Relaxed structures: SrAg2

One point defect at a time was put into SrAg2: Sr vacancy; Ag vacancy. The perfect cell has 24 atoms. Its lattice was held, and the atoms relaxed.

SrAg2 (Imma), relaxed in PBEsol:
{"group": "Imma", "cell": {"a": 4.748, "b": 7.564, "c": 8.19}, "sites": [["Ag", "8h", 0, 0.0565, 0.6623], ["Sr", "4e", 0, 0.25, 0.0463]]}

A neutral Sr vacancy in SrAg2 (Imma), 24-atom cell, relaxed in PBEsol:
{"group": "Fmm2", "cell": {"a": 9.496, "b": 15.128, "c": 16.381}, "sites": [["Ag", "8c", 0, 0.0935, 0.7043], ["Ag", "8c", 0, 0.098, 0.2082], ["Ag", "8c", 0, 0.1514, 0.5441], ["Ag", "8c", 0, 0.1558, 0.044], ["Ag", "16e", 0.2464, 0.0943, 0.795], ["Ag", "16e", 0.2464, 0.1551, 0.456], ["Sr", "4a", 0, 0, 0.3967], ["Sr", "8b", 0.25, 0.25, 0.1492], ["Sr", "8c", 0, 0.2421, 0.8534], ["Sr", "8d", 0.241, 0, 0.0974]]}

A neutral Ag vacancy in SrAg2 (Imma), 24-atom cell, relaxed in PBEsol:
23
Lattice="4.7481 -7.5638 0 4.7481 7.5638 0 4.7481 0 8.1904" pbc="T T T"
Sr 4.822 -5.648 0.328
Sr 4.674 1.916 0.328
Ag 2.374 -0.424 1.338
Ag 7.122 -0.389 1.313
Ag 7.122 4.181 1.327
Ag 7.122 -3.3 1.38
Ag 4.728 -3.369 2.77
Ag 4.75 -0.415 2.762
Ag 9.495 -0.415 2.762
Ag 4.768 4.195 2.77
Sr 7.122 -5.665 3.736
Sr 7.122 1.871 3.706
Sr 7.122 -1.906 4.467
Sr 7.122 5.661 4.48
Ag 9.516 -4.22 5.438
Ag 4.751 0.436 5.425
Ag 9.493 0.436 5.425
Ag 9.477 3.344 5.438
Ag 7.122 0.325 6.835
Ag 7.122 -4.208 6.868
Ag 11.87 0.423 6.857
Sr 9.48 -1.874 7.835
Sr 9.512 5.689 7.835
